Relaxed structures: GaAlBAs3

Biaxial strain was applied to GaAlBAs3 in the (0001) plane. Positive strain is tensile. Indices refer to the conventional cell of the ordered crystal (P3m1). The atoms and the rest of the lattice relaxed, so that the only stress is the imposed one.

GaAlBAs3 (P3m1), relaxed in SOGGA11 (VASP):
{"group": "P3m1", "cell": {"a": 3.787, "c": 9.511}, "sites": [["Al", "1c", "2/3", "1/3", 0.6763], ["As", "1a", 0, 0, 0.7775], ["As", "1b", "1/3", "2/3", 0.0609], ["As", "1c", "2/3", "1/3", 0.4208], ["B", "1a", 0, 0, 0.9956], ["Ga", "1b", "1/3", "2/3", 0.3188]]}

GaAlBAs3 (P3m1), -3% biaxial strain in the (0001) plane, relaxed in r2SCAN (VASP):
{"group": "P3m1", "cell": {"a": 3.694, "c": 9.58}, "sites": [["Al", "1c", "2/3", "1/3", 0.6745], ["As", "1a", 0, 0, 0.7782], ["As", "1b", "1/3", "2/3", 0.0632], ["As", "1c", "2/3", "1/3", 0.4211], ["B", "1a", 0, 0, 0.9953], ["Ga", "1b", "1/3", "2/3", 0.3176]]}

GaAlBAs3 (P3m1), -3% biaxial strain in the (0001) plane, relaxed in PBEsol (Quantum ESPRESSO):
{"group": "P3m1", "cell": {"a": 3.677, "c": 9.589}, "sites": [["Al", "1c", "2/3", "1/3", 0.6742], ["As", "1a", 0, 0, 0.78], ["As", "1b", "1/3", "2/3", 0.0624], ["As", "1c", "2/3", "1/3", 0.4212], ["B", "1a", 0, 0, 0.9959], ["Ga", "1b", "1/3", "2/3", 0.3163]]}

GaAlBAs3 (P3m1), -3% biaxial strain in the (0001) plane, relaxed in SOGGA11 (VASP):
{"group": "P3m1", "cell": {"a": 3.673, "c": 9.668}, "sites": [["Al", "1c", "2/3", "1/3", 0.6742], ["As", "1a", 0, 0, 0.7815], ["As", "1b", "1/3", "2/3", 0.061], ["As", "1c", "2/3", "1/3", 0.4234], ["B", "1a", 0, 0, 0.9958], ["Ga", "1b", "1/3", "2/3", 0.3141]]}

GaAlBAs3 (P3m1), -1.5% biaxial strain in the (0001) plane, relaxed in r2SCAN (VASP):
{"group": "P3m1", "cell": {"a": 3.751, "c": 9.521}, "sites": [["Al", "1c", "2/3", "1/3", 0.6756], ["As", "1a", 0, 0, 0.7766], ["As", "1b", "1/3", "2/3", 0.0632], ["As", "1c", "2/3", "1/3", 0.4201], ["B", "1a", 0, 0, 0.9951], ["Ga", "1b", "1/3", "2/3", 0.3194]]}

GaAlBAs3 (P3m1), -1.5% biaxial strain in the (0001) plane, relaxed in PBEsol (Quantum ESPRESSO):
{"group": "P3m1", "cell": {"a": 3.734, "c": 9.527}, "sites": [["Al", "1c", "2/3", "1/3", 0.6753], ["As", "1a", 0, 0, 0.7783], ["As", "1b", "1/3", "2/3", 0.0623], ["As", "1c", "2/3", "1/3", 0.4202], ["B", "1a", 0, 0, 0.9957], ["Ga", "1b", "1/3", "2/3", 0.3182]]}

GaAlBAs3 (P3m1), -1.5% biaxial strain in the (0001) plane, relaxed in SOGGA11 (VASP):
{"group": "P3m1", "cell": {"a": 3.73, "c": 9.583}, "sites": [["Al", "1c", "2/3", "1/3", 0.6751], ["As", "1a", 0, 0, 0.7792], ["As", "1b", "1/3", "2/3", 0.0611], ["As", "1c", "2/3", "1/3", 0.422], ["B", "1a", 0, 0, 0.9957], ["Ga", "1b", "1/3", "2/3", 0.317]]}

GaAlBAs3 (P3m1), +1.5% biaxial strain in the (0001) plane, relaxed in r2SCAN (VASP):
{"group": "P3m1", "cell": {"a": 3.865, "c": 9.409}, "sites": [["Al", "1c", "2/3", "1/3", 0.6777], ["As", "1a", 0, 0, 0.7735], ["As", "1b", "1/3", "2/3", 0.0631], ["As", "1c", "2/3", "1/3", 0.4184], ["B", "1a", 0, 0, 0.9945], ["Ga", "1b", "1/3", "2/3", 0.3228]]}

GaAlBAs3 (P3m1), +1.5% biaxial strain in the (0001) plane, relaxed in PBEsol (Quantum ESPRESSO):
{"group": "P3m1", "cell": {"a": 3.848, "c": 9.406}, "sites": [["Al", "1c", "2/3", "1/3", 0.6775], ["As", "1a", 0, 0, 0.7751], ["As", "1b", "1/3", "2/3", 0.0621], ["As", "1c", "2/3", "1/3", 0.4182], ["B", "1a", 0, 0, 0.9953], ["Ga", "1b", "1/3", "2/3", 0.3218]]}

GaAlBAs3 (P3m1), +1.5% biaxial strain in the (0001) plane, relaxed in SOGGA11 (VASP):
{"group": "P3m1", "cell": {"a": 3.844, "c": 9.441}, "sites": [["Al", "1c", "2/3", "1/3", 0.6777], ["As", "1a", 0, 0, 0.7759], ["As", "1b", "1/3", "2/3", 0.0606], ["As", "1c", "2/3", "1/3", 0.4198], ["B", "1a", 0, 0, 0.9956], ["Ga", "1b", "1/3", "2/3", 0.3204]]}

GaAlBAs3 (P3m1), +3% biaxial strain in the (0001) plane, relaxed in r2SCAN (VASP):
{"group": "P3m1", "cell": {"a": 3.922, "c": 9.355}, "sites": [["Al", "1c", "2/3", "1/3", 0.6787], ["As", "1a", 0, 0, 0.7721], ["As", "1b", "1/3", "2/3", 0.0631], ["As", "1c", "2/3", "1/3", 0.4175], ["B", "1a", 0, 0, 0.9942], ["Ga", "1b", "1/3", "2/3", 0.3244]]}

GaAlBAs3 (P3m1), +3% biaxial strain in the (0001) plane, relaxed in PBEsol (Quantum ESPRESSO):
{"group": "P3m1", "cell": {"a": 3.904, "c": 9.347}, "sites": [["Al", "1c", "2/3", "1/3", 0.6785], ["As", "1a", 0, 0, 0.7736], ["As", "1b", "1/3", "2/3", 0.062], ["As", "1c", "2/3", "1/3", 0.4172], ["B", "1a", 0, 0, 0.9951], ["Ga", "1b", "1/3", "2/3", 0.3235]]}

GaAlBAs3 (P3m1), +3% biaxial strain in the (0001) plane, relaxed in SOGGA11 (VASP):
{"group": "P3m1", "cell": {"a": 3.9, "c": 9.369}, "sites": [["Al", "1c", "2/3", "1/3", 0.679], ["As", "1a", 0, 0, 0.7743], ["As", "1b", "1/3", "2/3", 0.0603], ["As", "1c", "2/3", "1/3", 0.4187], ["B", "1a", 0, 0, 0.9956], ["Ga", "1b", "1/3", "2/3", 0.322]]}

GaAlBAs3 (P3m1), +3% biaxial strain in the (0001) plane, other dimensions held, relaxed in r2SCAN (VASP):
{"group": "P3m1", "cell": {"a": 3.922, "c": 9.464}, "sites": [["Al", "1c", "2/3", "1/3", 0.6785], ["As", "1a", 0, 0, 0.7728], ["As", "1b", "1/3", "2/3", 0.0632], ["As", "1c", "2/3", "1/3", 0.4181], ["B", "1a", 0, 0, 0.9936], ["Ga", "1b", "1/3", "2/3", 0.3238]]}

GaAlBAs3 (P3m1), +3% biaxial strain in the (0001) plane, other dimensions held, relaxed in PBEsol (Quantum ESPRESSO):
{"group": "P3m1", "cell": {"a": 3.904, "c": 9.466}, "sites": [["Al", "1c", "2/3", "1/3", 0.6783], ["As", "1a", 0, 0, 0.7744], ["As", "1b", "1/3", "2/3", 0.0621], ["As", "1c", "2/3", "1/3", 0.4179], ["B", "1a", 0, 0, 0.9944], ["Ga", "1b", "1/3", "2/3", 0.3229]]}

GaAlBAs3 (P3m1), +3% biaxial strain in the (0001) plane, other dimensions held, relaxed in SOGGA11 (VASP):
{"group": "P3m1", "cell": {"a": 3.9, "c": 9.511}, "sites": [["Al", "1c", "2/3", "1/3", 0.6786], ["As", "1a", 0, 0, 0.7754], ["As", "1b", "1/3", "2/3", 0.0606], ["As", "1c", "2/3", "1/3", 0.4196], ["B", "1a", 0, 0, 0.9947], ["Ga", "1b", "1/3", "2/3", 0.3211]]}
